Relaxed structures: Ge3N4

A uniaxial stress strained Ge3N4 along [0001]. Positive strain is tensile. The atoms and the rest of the lattice relaxed, so that the only stress is the imposed one.

Ge3N4 (P63/m), -2% uniaxial strain along [0001], relaxed in PBE (VASP):
{"group": "P6_3/m", "cell": {"a": 8.154, "c": 3.049}, "sites": [["Ge", "6h", 0.1712, 0.4073, 0.75], ["N", "2d", "1/3", "2/3", 0.75], ["N", "6h", 0.0255, 0.3304, 0.25]]}

Ge3N4 (P63/m), -1% uniaxial strain along [0001], relaxed in PBE (VASP):
{"group": "P6_3/m", "cell": {"a": 8.138, "c": 3.08}, "sites": [["Ge", "6h", 0.171, 0.4068, 0.75], ["N", "2d", "1/3", "2/3", 0.75], ["N", "6h", 0.0265, 0.3304, 0.25]]}

Ge3N4 (P63/m), +1% uniaxial strain along [0001], relaxed in PBE (VASP):
{"group": "P6_3/m", "cell": {"a": 8.106, "c": 3.142}, "sites": [["Ge", "6h", 0.1709, 0.4057, 0.75], ["N", "2d", "1/3", "2/3", 0.75], ["N", "6h", 0.0286, 0.3304, 0.25]]}

Ge3N4 (P63/m), +2% uniaxial strain along [0001], relaxed in PBE (VASP):
{"group": "P6_3/m", "cell": {"a": 8.09, "c": 3.173}, "sites": [["Ge", "6h", 0.1709, 0.4052, 0.75], ["N", "2d", "1/3", "2/3", 0.75], ["N", "6h", 0.0296, 0.3303, 0.25]]}

Ge3N4 (P63/m), +2% uniaxial strain along [0001], other dimensions held, relaxed in PBE (VASP):
{"group": "P6_3/m", "cell": {"a": 8.122, "c": 3.173}, "sites": [["Ge", "6h", 0.1716, 0.4053, 0.75], ["N", "2d", "1/3", "2/3", 0.75], ["N", "6h", 0.03, 0.3305, 0.25]]}
